CuMn2SnO6 (R3)

CuMn2SnO6 was modelled from ZnMn2SnO6 (R3) by replacing Zn by Cu.

How was it computed?
Structure relaxed by r2SCAN in our DFT code. Relaxed separately: PBEsol (our DFT code).

Computing times, on virtual CPUs of a shared AMD EPYC server
Method | k-points | One run
r2SCAN (our DFT code) | 8×8×8 | 3.5 min on 1 CPU
PBEsol (our DFT code) | 8×8×8 | 2.7 min on 1 CPU
mBEEF (VASP) | 8×8×8 | not given
r2SCAN (our DFT code, second run) | 8×8×8 | 2.6 min on 1 CPU
One run is the wall time to compute the 10-atom cell from scratch, at fixed geometry with those k-points, plus any analysis of its bands, orbitals and charges, which differs between methods.

A machine-learned potential finds that this structure, once disturbed, distorts and gains at least 11 meV per atom. r2SCAN tends to overstate a metal's moments. r2SCAN often misses the gap of magnetic compounds like this one. The formation energy's elemental references include antiferromagnetic fcc Mn. The density of states is a broadened average over interpolated bands, and can be 20% or more from the value at the Fermi level itself. Bulk CuMn2SnO6 was computed with parallel spins. At its relaxed geometry under PBEsol, the lower of two antiparallel starts ends about 35 meV per magnetic atom higher, and no other order was tried.

Where are the atoms?
The crystal is trigonal (R3). Its primitive cell in POSCAR format:
CuMn2SnO6
1.0
2.5685 1.4829 4.6271
-2.5685 1.4829 4.6271
0 -2.9659 4.6271
O Mn Cu Sn
6 2 1 1
Direct
0.4145 0.0611 0.6668
0.0611 0.6668 0.4145
0.6668 0.4145 0.0611
0.5642 0.8949 0.1687
0.8949 0.1687 0.5642
0.1687 0.5642 0.8949
0.7849 0.7849 0.7849
0.2815 0.2815 0.2815
0 0 0
0.4866 0.4866 0.4866

What is known of its stability?
At 0 K, r2SCAN finds it unstable, with imaginary vibration at the zone centre (down to 753i cm⁻¹), though PBEsol finds no imaginary vibration at the zone centre.

What does the calculation predict?
Method | Formation energy (eV/atom) | Spin moment per atom (μB) | Volume per atom (Å³) | Density of states at E_F (states/eV per atom)
r2SCAN | −1.651 | 0.70 | 10.57 | 0.49
PBEsol | −1.406 | 0.70 | 10.31 | 0.30

It has no band gap in r2SCAN. mBEEF in the program VASP disagrees on the density of states at E_F, giving 0.72 states/eV per atom. The hybrid HSE06 in our DFT code has no result, as its electronic state failed the program's own checks. PBEsol+DMFT in the program w2dynamics has no result, as it moved more charge than its fixed density allows.